Relaxed structures: BaMoO3

In BaMoO3, every Mo atom was replaced by Cr or W. Each began in the structure of BaMoO3, and the atoms and the lattice relaxed within its symmetry.

BaMoO3 (Pm-3m), relaxed in MS2 (VASP):
{"group": "Pm-3m", "cell": {"a": 4.035}, "sites": [["Ba", "1b", 0.5, 0.5, 0.5], ["Mo", "1a", 0, 0, 0], ["O", "3d", 0, 0, 0.5]]}

BaCrO3 (Pm-3m), spin-polarized, not the ground state, unstable to distortion according to a learned potential, relaxed in r2SCAN (VASP):
{"group": "Pm-3m", "cell": {"a": 3.921}, "sites": [["Ba", "1b", 0.5, 0.5, 0.5], ["Cr", "1a", 0, 0, 0], ["O", "3d", 0, 0, 0.5]]}

BaCrO3 (Pm-3m), spin-polarized, not the ground state, unstable to distortion according to a learned potential, relaxed in MS2 (VASP):
{"group": "Pm-3m", "cell": {"a": 3.907}, "sites": [["Ba", "1b", 0.5, 0.5, 0.5], ["Cr", "1a", 0, 0, 0], ["O", "3d", 0, 0, 0.5]]}

BaCrO3 (Pm-3m), spin-polarized, not the ground state, unstable to distortion according to a learned potential, relaxed in LDA (SIESTA):
{"group": "Pm-3m", "cell": {"a": 3.842}, "sites": [["Ba", "1b", 0.5, 0.5, 0.5], ["Cr", "1a", 0, 0, 0], ["O", "3d", 0, 0, 0.5]]}

BaWO3 (Pm-3m), relaxed in MS2 (VASP):
{"group": "Pm-3m", "cell": {"a": 4.034}, "sites": [["Ba", "1b", 0.5, 0.5, 0.5], ["O", "3d", 0, 0, 0.5], ["W", "1a", 0, 0, 0]]}

BaWO3 (Pm-3m), relaxed in LDA (SIESTA):
{"group": "Pm-3m", "cell": {"a": 3.999}, "sites": [["Ba", "1b", 0.5, 0.5, 0.5], ["O", "3d", 0, 0, 0.5], ["W", "1a", 0, 0, 0]]}

BaCrO3 (Pm-3m), held on the lattice of BaMoO3, spin-polarized, relaxed in r2SCAN (VASP):
{"group": "Pm-3m", "cell": {"a": 4.042}, "sites": [["Ba", "1b", 0.5, 0.5, 0.5], ["Cr", "1a", 0, 0, 0], ["O", "3d", 0, 0, 0.5]]}

BaCrO3 (Pm-3m), held on the lattice of BaMoO3, spin-polarized, relaxed in PBEsol (VASP):
{"group": "Pm-3m", "cell": {"a": 4.011}, "sites": [["Ba", "1b", 0.5, 0.5, 0.5], ["Cr", "1a", 0, 0, 0], ["O", "3d", 0, 0, 0.5]]}

BaCrO3 (Pm-3m), held on the lattice of BaMoO3, spin-polarized, relaxed in MS2 (VASP):
{"group": "Pm-3m", "cell": {"a": 4.035}, "sites": [["Ba", "1b", 0.5, 0.5, 0.5], ["Cr", "1a", 0, 0, 0], ["O", "3d", 0, 0, 0.5]]}

BaCrO3 (Pm-3m), held on the lattice of BaMoO3, spin-polarized, relaxed in LDA (SIESTA):
{"group": "Pm-3m", "cell": {"a": 3.991}, "sites": [["Ba", "1b", 0.5, 0.5, 0.5], ["Cr", "1a", 0, 0, 0], ["O", "3d", 0, 0, 0.5]]}
